Tetragonal Sr4TeSe3 from first principles

This crystal was built from Sr4SSe3 (P4/mmm) by replacing S by Te.

The geometry is from r2SCAN (our DFT code, 500 eV cutoff) under symmetry constraints. Single-point runs followed with G0W0@HSE06 (VASP). Values from PBEsol (our DFT code) follow a separate relaxation.

Computing times, on virtual CPUs of a shared Intel Xeon server
Method | k-points | One run
r2SCAN (our DFT code) | 6×6×2 | 79 s on 1 CPU
PBEsol (our DFT code) | 6×6×2 | 53 s on 1 CPU
MS-PBEl (VASP) | 6×6×2 | not given
r2SCAN+D3(BJ) (our DFT code) | 6×6×2 | 52 s on 1 CPU
HSE06 (VASP) | 4×4×1 | not given
DSH (VASP) | 4×4×1 | not given
G0W0@HSE06 (VASP) | 3×3×1 | not given
evGW0@PBEsol (VASP) | 3×3×1 | not given
One run is the wall time to compute the 8-atom cell from scratch, at fixed geometry with those k-points, plus any analysis of its bands, orbitals and charges, which differs between methods. One run of DSH (VASP) leaves out the run for its permittivity.

The G0W0@HSE06 gap is rough, as its basis and k-mesh aren't fully converged. Spin-orbit coupling is left out of the properties listed below, though the crystal holds Te.

The crystal is tetragonal (P4/mmm). Its primitive cell in JSON:
{"lattice_angstrom": [[4.5246, 0.0, 0.0], [0.0, 4.5246, 0.0], [0.0, 0.0, 12.7633]], "species": ["Te", "Se", "Se", "Se", "Sr", "Sr", "Sr", "Sr"], "fractional": [[0.5, 0.5, 0.5], [0.5, 0.5, 0.0], [0.0, 0.0, 0.2464], [0.0, 0.0, 0.7536], [0.0, 0.0, 0.0], [0.0, 0.0, 0.5], [0.5, 0.5, 0.2417], [0.5, 0.5, 0.7583]]}

Property | Method and value
Band gap (eV) | r2SCAN gives 2.39, G0W0@HSE06 gives 3.61, PBEsol gives 1.77
Formation energy (eV/atom) | r2SCAN gives −2.270, PBEsol gives −1.971
Volume per atom (Å³) | r2SCAN gives 32.66, PBEsol gives 31.40
Mean static permittivity | r2SCAN gives 11.2, PBEsol gives 12.2
Bulk modulus (GPa) | PBEsol gives 42
Harmonic-mean hole mass (m_e) | r2SCAN gives 0.43, PBEsol gives 0.37

In r2SCAN the gap is direct; the valence edge is mainly Te p and Se p; the conduction edge is mainly Sr d. The self-consistent evGW0@PBEsol in the program VASP gives a band gap of 3.37 eV.

At 0 K, r2SCAN finds no imaginary vibration at the zone centre.